Crystal record: HfTiNbN3 (I4mm)

The starting structure is that of NbN (Fm-3m), with 1/3 of the Nb replaced by Hf and 1/3 of the Nb replaced by Ti in one ordered arrangement.

PBEsol: plane-wave DFT (Quantum ESPRESSO), gave the structure
PET-OMat-S: machine-learned potential, relaxed for itself

Computing times, on virtual CPUs of a shared server
Method | k-points | One run
PBEsol (Quantum ESPRESSO) | 12×12×12 | 2.8 min on 8 CPUs
PET-OMat-S | n/a | under 1 s on 1 CPU
One run is the wall time to compute the 6-atom cell from scratch, at fixed geometry with those k-points, plus any analysis of its bands, orbitals and charges, which differs between methods.

The density of states is a broadened average over interpolated bands, and can be 20% or more from the value at the Fermi level itself.

{"space_group": "I4mm (No. 107)", "abc_angstrom": [3.095, 3.095, 13.182], "angles": [90, 90, 90], "sites": [["N", "2a", 0, 0, 0.9982], ["N", "2a", 0, 0, 0.6662], ["N", "2a", 0, 0, 0.3366], ["Ti", "2a", 0, 0, 0.8252], ["Nb", "2a", 0, 0, 0.1758], ["Hf", "2a", 0, 0, 0.4981]]}

Formation energy (eV/atom): PBEsol gives −1.706, PET-OMat-S gives −1.519
Volume per atom (Å³): PBEsol gives 10.52, PET-OMat-S gives 10.92
Bulk modulus (GPa): PET-OMat-S gives 260
Density of states at E_F (states/eV per atom): PBEsol gives 0.36

It has no band gap in PBEsol, and the states at the Fermi level are mainly Ti d and Nb d.

At 0 K, PET-OMat-S finds it unstable, with imaginary vibration in a supercell of 24 atoms (down to 53i cm⁻¹).